Relaxed structures: Pt2Sn3

The amount of Ag in Pt2Sn3 was varied, by putting it in place of one Pt atom in cells of 30 and 10 atoms. In each cell the atoms and the lattice relaxed.

Pt2Sn3 (P63/mmc), relaxed in SCAN (VASP):
{"group": "P6_3/mmc", "cell": {"a": 4.324, "c": 12.88}, "sites": [["Pt", "4f", "1/3", "2/3", 0.1425], ["Sn", "2b", 0, 0, 0.25], ["Sn", "4f", "1/3", "2/3", 0.5718]]}

Pt2Sn3 (P63/mmc), relaxed in HSEsol (our DFT code):
{"group": "P6_3/mmc", "cell": {"a": 4.318, "c": 12.92}, "sites": [["Pt", "4f", "1/3", "2/3", 0.143], ["Sn", "2b", 0, 0, 0.25], ["Sn", "4f", "1/3", "2/3", 0.5711]]}

Ag substituting for Pt in Pt2Sn3 (P63/mmc), 8.33% Ag, relaxed in r2SCAN (our DFT code):
{"group": "P31m", "cell": {"a": 7.604, "c": 13.075}, "sites": [["Ag", "1a", 0, 0, 0.8544], ["Pt", "1a", 0, 0, 0.6453], ["Pt", "2b", "1/3", "2/3", 0.6411], ["Pt", "2b", "1/3", "2/3", 0.8569], ["Pt", "3c", 0, 0.6654, 0.1448], ["Pt", "3c", 0, 0.6669, 0.3578], ["Sn", "1a", 0, 0, 0.074], ["Sn", "1a", 0, 0, 0.4285], ["Sn", "2b", "1/3", "2/3", 0.0733], ["Sn", "2b", "1/3", "2/3", 0.4286], ["Sn", "3c", 0, 0.3333, 0.2512], ["Sn", "3c", 0, 0.3423, 0.7432], ["Sn", "3c", 0, 0.6602, 0.9318], ["Sn", "3c", 0, 0.6688, 0.5707]]}

Ag substituting for Pt in Pt2Sn3 (P63/mmc), 8.33% Ag, relaxed in PBEsol (our DFT code):
{"group": "P31m", "cell": {"a": 7.578, "c": 13.002}, "sites": [["Ag", "1a", 0, 0, 0.8547], ["Pt", "1a", 0, 0, 0.6459], ["Pt", "2b", "1/3", "2/3", 0.6416], ["Pt", "2b", "1/3", "2/3", 0.8561], ["Pt", "3c", 0, 0.6653, 0.145], ["Pt", "3c", 0, 0.6673, 0.3572], ["Sn", "1a", 0, 0, 0.0746], ["Sn", "1a", 0, 0, 0.4285], ["Sn", "2b", "1/3", "2/3", 0.0731], ["Sn", "2b", "1/3", "2/3", 0.4283], ["Sn", "3c", 0, 0.3334, 0.2511], ["Sn", "3c", 0, 0.3412, 0.7442], ["Sn", "3c", 0, 0.6609, 0.931], ["Sn", "3c", 0, 0.6686, 0.5709]]}

Ag substituting for Pt in Pt2Sn3 (P63/mmc), 8.33% Ag, relaxed in HSE06 (our DFT code):
{"group": "P31m", "cell": {"a": 7.582, "c": 13.042}, "sites": [["Ag", "1a", 0, 0, 0.8546], ["Pt", "1a", 0, 0, 0.6455], ["Pt", "2b", "1/3", "2/3", 0.6409], ["Pt", "2b", "1/3", "2/3", 0.8567], ["Pt", "3c", 0, 0.666, 0.145], ["Pt", "3c", 0, 0.6665, 0.3579], ["Sn", "1a", 0, 0, 0.0737], ["Sn", "1a", 0, 0, 0.4283], ["Sn", "2b", "1/3", "2/3", 0.0735], ["Sn", "2b", "1/3", "2/3", 0.4289], ["Sn", "3c", 0, 0.3332, 0.2512], ["Sn", "3c", 0, 0.3426, 0.7424], ["Sn", "3c", 0, 0.6594, 0.9323], ["Sn", "3c", 0, 0.6691, 0.5705]]}

Ag substituting for Pt in Pt2Sn3 (P63/mmc), 25% Ag, relaxed in r2SCAN (our DFT code):
10
Lattice="4.4225 0 0 -2.2112 3.83 0 0 0 13.1859" pbc="T T T"
Sn 2.211 1.277 0.786
Ag 0 2.553 1.945
Sn 0 0 3.569
Pt 0 2.553 4.747
Sn 2.211 1.277 5.683
Sn 0 2.553 7.55
Pt 2.211 1.277 8.444
Sn 0 0 9.836
Pt 2.211 1.277 11.219
Sn 0 2.553 12.151

Ag substituting for Pt in Pt2Sn3 (P63/mmc), 25% Ag, relaxed in PBEsol (our DFT code):
10
Lattice="4.4041 0 0 -2.2021 3.8141 0 0 0 13.0798" pbc="T T T"
Sn 2.202 1.271 0.815
Ag 0 2.543 1.927
Sn 0 0 3.497
Pt 0 2.543 4.696
Sn 2.202 1.271 5.628
Sn 0 2.543 7.49
Pt 2.202 1.271 8.388
Sn 0 0 9.763
Pt 2.202 1.271 11.139
Sn 0 2.543 12.057

Ag substituting for Pt in Pt2Sn3 (P63/mmc), 25% Ag, relaxed in SCAN (VASP):
10
Lattice="4.3794 0 0 -2.1897 3.7926 0 0 0 13.0534" pbc="T T T"
Sn 2.19 1.264 0.765
Ag 0 2.528 1.917
Sn 0 0 3.57
Pt 0 2.528 4.713
Sn 2.19 1.264 5.631
Sn 0 2.528 7.482
Pt 2.19 1.264 8.356
Sn 0 0 9.729
Pt 2.19 1.264 11.1
Sn 0 2.528 12.004

Ag substituting for Pt in Pt2Sn3 (P63/mmc), 25% Ag, relaxed in HSEsol (our DFT code):
10
Lattice="4.3737 0 0 -2.1869 3.7878 0 0 0 13.0266" pbc="T T T"
Sn 2.187 1.263 0.778
Ag 0 2.525 1.92
Sn 0 0 3.528
Pt 0 2.525 4.682
Sn 2.187 1.263 5.617
Sn 0 2.525 7.457
Pt 2.187 1.263 8.345
Sn 0 0 9.716
Pt 2.187 1.263 11.084
Sn 0 2.525 12.005

Ag substituting for Pt in Pt2Sn3 (P63/mmc), 25% Ag, relaxed in HSE06 (our DFT code):
10
Lattice="4.4155 0 0 -2.2077 3.8239 0 0 0 13.1668" pbc="T T T"
Sn 2.208 1.275 0.766
Ag 0 2.549 1.946
Sn 0 0 3.59
Pt 0 2.549 4.744
Sn 2.208 1.275 5.682
Sn 0 2.549 7.542
Pt 2.208 1.275 8.429
Sn 0 0 9.817
Pt 2.208 1.275 11.195
Sn 0 2.549 12.123
